Relaxed structures: Nb2C

In Nb2C, every Nb atom was replaced by Sc, V or Ta. Each began in the structure of Nb2C, and the atoms and the lattice relaxed within its symmetry.

Sc2C (P-3m1), relaxed in PBE (VASP):
{"group": "P-3m1", "cell": {"a": 3.326, "c": 5.674}, "sites": [["C", "1a", 0, 0, 0], ["Sc", "2d", "1/3", "2/3", 0.2171]]}

V2C (P-3m1), held on the lattice of Nb2C, relaxed in PBEsol (our DFT code):
{"group": "P-3m1", "cell": {"a": 3.11, "c": 4.947}, "sites": [["C", "1a", 0, 0, 0], ["V", "2d", "1/3", "2/3", 0.2025]]}

V2C (P-3m1), held on the lattice of Nb2C, relaxed in r2SCAN (our DFT code):
{"group": "P-3m1", "cell": {"a": 3.133, "c": 4.983}, "sites": [["C", "1a", 0, 0, 0], ["V", "2d", "1/3", "2/3", 0.1995]]}
